CdZnSbCl (R3m)

CdZnSbCl was built from CdZnAsI (R3m; itself made from CdTe by substitution) by replacing I by Cl, then replacing As by Sb.

Method
GPAW relaxed the cell in PBE+D3(BJ), with GPAW's PBE PAW data sets, plane waves to 550 eV, Gaussian smearing of 0.1 eV, D3(BJ) dispersion.

Computing times, on virtual CPUs of a shared server
Method | k-points | One run
PBE+D3(BJ) (GPAW) | 9×9×9 | 13 min on 2 CPUs
One run is the wall time to compute the 4-atom cell from scratch, at fixed geometry with those k-points, plus any analysis of its bands, orbitals and charges, which differs between methods.

A machine-learned potential finds that this structure, once disturbed, distorts and gains at least 145 meV per atom. The density of states is a broadened average over interpolated bands, and can be 20% or more from the value at the Fermi level itself. The Fermi velocity is from interpolated bands, which at times puts it 10 to 20% too low.

Structure
data_CdZnSbCl
_symmetry_space_group_name_H-M 'R3m'
_symmetry_Int_Tables_number 160
_cell_length_a 4.647
_cell_length_b 4.647
_cell_length_c 19.525
_cell_angle_alpha 90
_cell_angle_beta 90
_cell_angle_gamma 120
loop_
_atom_site_label
_atom_site_fract_x
_atom_site_fract_y
_atom_site_fract_z
Zn1 0 0 0.0026
Sb1 0 0 0.1323
Cd1 0 0 0.4853
Cl1 0 0 0.6298

Properties
Formation energy (eV/atom): PBE+D3(BJ) gives −0.167
Volume per atom (Å³): PBE+D3(BJ) gives 30.43
Density of states at E_F (states/eV per atom): PBE+D3(BJ) gives 0.21
Mean Fermi velocity (10⁵ m/s): PBE+D3(BJ) gives 3.5

It has no band gap in PBE+D3(BJ). Local-orbital vdW-DF in the program SIESTA disagrees on the volume per atom, giving 34.53 Å³.